Relaxed structures: Ba2IrZnN

In Ba2IrZnN, every Ir atom was replaced by Co, Ru or Sb. Each began in the structure of Ba2IrZnN, and the atoms and the lattice relaxed within its symmetry.

Ba2IrZnN (P4/mmm), relaxed in LDA (Quantum ESPRESSO):
{"group": "P4/mmm", "cell": {"a": 5.642, "c": 3.736}, "sites": [["Ba", "2e", 0, 0.5, 0.5], ["Ir", "1a", 0, 0, 0], ["N", "1b", 0, 0, 0.5], ["Zn", "1c", 0.5, 0.5, 0]]}

Ba2IrZnN (P4/mmm), relaxed in MS0 (VASP):
{"group": "P4/mmm", "cell": {"a": 5.791, "c": 3.763}, "sites": [["Ba", "2e", 0, 0.5, 0.5], ["Ir", "1a", 0, 0, 0], ["N", "1b", 0, 0, 0.5], ["Zn", "1c", 0.5, 0.5, 0]]}

Ba2IrZnN (P4/mmm), relaxed in HISS+SOC (our DFT code):
{"group": "P4/mmm", "cell": {"a": 5.826, "c": 3.733}, "sites": [["Ba", "2e", 0, 0.5, 0.5], ["Ir", "1a", 0, 0, 0], ["N", "1b", 0, 0, 0.5], ["Zn", "1c", 0.5, 0.5, 0]]}

Ba2IrZnN (P4/mmm), relaxed in optB88-vdW (SIESTA):
{"group": "P4/mmm", "cell": {"a": 5.742, "c": 3.804}, "sites": [["Ba", "2e", 0, 0.5, 0.5], ["Ir", "1a", 0, 0, 0], ["N", "1b", 0, 0, 0.5], ["Zn", "1c", 0.5, 0.5, 0]]}

Ba2CoZnN (P4/mmm), relaxed in PBEsol (our DFT code):
{"group": "P4/mmm", "cell": {"a": 5.688, "c": 3.507}, "sites": [["Ba", "2e", 0, 0.5, 0.5], ["Co", "1a", 0, 0, 0], ["N", "1b", 0, 0, 0.5], ["Zn", "1c", 0.5, 0.5, 0]]}

Ba2CoZnN (P4/mmm), relaxed in LDA (Quantum ESPRESSO):
{"group": "P4/mmm", "cell": {"a": 5.633, "c": 3.471}, "sites": [["Ba", "2e", 0, 0.5, 0.5], ["Co", "1a", 0, 0, 0], ["N", "1b", 0, 0, 0.5], ["Zn", "1c", 0.5, 0.5, 0]]}

Ba2CoZnN (P4/mmm), relaxed in MS0 (VASP):
{"group": "P4/mmm", "cell": {"a": 5.778, "c": 3.527}, "sites": [["Ba", "2e", 0, 0.5, 0.5], ["Co", "1a", 0, 0, 0], ["N", "1b", 0, 0, 0.5], ["Zn", "1c", 0.5, 0.5, 0]]}

Ba2CoZnN (P4/mmm), relaxed in HISS+SOC (our DFT code):
{"group": "P4/mmm", "cell": {"a": 5.808, "c": 3.49}, "sites": [["Ba", "2e", 0, 0.5, 0.5], ["Co", "1a", 0, 0, 0], ["N", "1b", 0, 0, 0.5], ["Zn", "1c", 0.5, 0.5, 0]]}

Ba2RuZnN (P4/mmm), relaxed in LDA (Quantum ESPRESSO):
{"group": "P4/mmm", "cell": {"a": 5.593, "c": 3.76}, "sites": [["Ba", "2e", 0, 0.5, 0.5], ["N", "1b", 0, 0, 0.5], ["Ru", "1a", 0, 0, 0], ["Zn", "1c", 0.5, 0.5, 0]]}

Ba2RuZnN (P4/mmm), relaxed in MS0 (VASP):
{"group": "P4/mmm", "cell": {"a": 5.752, "c": 3.801}, "sites": [["Ba", "2e", 0, 0.5, 0.5], ["N", "1b", 0, 0, 0.5], ["Ru", "1a", 0, 0, 0], ["Zn", "1c", 0.5, 0.5, 0]]}

Ba2RuZnN (P4/mmm), relaxed in HISS+SOC (our DFT code):
{"group": "P4/mmm", "cell": {"a": 5.752, "c": 3.773}, "sites": [["Ba", "2e", 0, 0.5, 0.5], ["N", "1b", 0, 0, 0.5], ["Ru", "1a", 0, 0, 0], ["Zn", "1c", 0.5, 0.5, 0]]}

Ba2SbZnN (P4/mmm), unstable to distortion according to a learned potential, relaxed in PBEsol (our DFT code):
{"group": "P4/mmm", "cell": {"a": 5.539, "c": 4.463}, "sites": [["Ba", "2e", 0, 0.5, 0.5], ["N", "1b", 0, 0, 0.5], ["Sb", "1a", 0, 0, 0], ["Zn", "1c", 0.5, 0.5, 0]]}

Ba2SbZnN (P4/mmm), unstable to distortion according to a learned potential, relaxed in LDA (Quantum ESPRESSO):
{"group": "P4/mmm", "cell": {"a": 5.492, "c": 4.419}, "sites": [["Ba", "2e", 0, 0.5, 0.5], ["N", "1b", 0, 0, 0.5], ["Sb", "1a", 0, 0, 0], ["Zn", "1c", 0.5, 0.5, 0]]}

Ba2SbZnN (P4/mmm), unstable to distortion according to a learned potential, relaxed in r2SCAN (our DFT code):
{"group": "P4/mmm", "cell": {"a": 5.632, "c": 4.506}, "sites": [["Ba", "2e", 0, 0.5, 0.5], ["N", "1b", 0, 0, 0.5], ["Sb", "1a", 0, 0, 0], ["Zn", "1c", 0.5, 0.5, 0]]}

Ba2SbZnN (P4/mmm), unstable to distortion according to a learned potential, relaxed in MS0 (VASP):
{"group": "P4/mmm", "cell": {"a": 5.621, "c": 4.521}, "sites": [["Ba", "2e", 0, 0.5, 0.5], ["N", "1b", 0, 0, 0.5], ["Sb", "1a", 0, 0, 0], ["Zn", "1c", 0.5, 0.5, 0]]}

Ba2SbZnN (P4/mmm), unstable to distortion according to a learned potential, relaxed in HSE06 (our DFT code):
{"group": "P4/mmm", "cell": {"a": 5.614, "c": 4.495}, "sites": [["Ba", "2e", 0, 0.5, 0.5], ["N", "1b", 0, 0, 0.5], ["Sb", "1a", 0, 0, 0], ["Zn", "1c", 0.5, 0.5, 0]]}

Ba2SbZnN (P4/mmm), unstable to distortion according to a learned potential, relaxed in HISS+SOC (our DFT code):
{"group": "P4/mmm", "cell": {"a": 5.601, "c": 4.473}, "sites": [["Ba", "2e", 0, 0.5, 0.5], ["N", "1b", 0, 0, 0.5], ["Sb", "1a", 0, 0, 0], ["Zn", "1c", 0.5, 0.5, 0]]}

Ba2SbZnN (P4/mmm), unstable to distortion according to a learned potential, relaxed in optB88-vdW (SIESTA):
{"group": "P4/mmm", "cell": {"a": 5.596, "c": 4.636}, "sites": [["Ba", "2e", 0, 0.5, 0.5], ["N", "1b", 0, 0, 0.5], ["Sb", "1a", 0, 0, 0], ["Zn", "1c", 0.5, 0.5, 0]]}
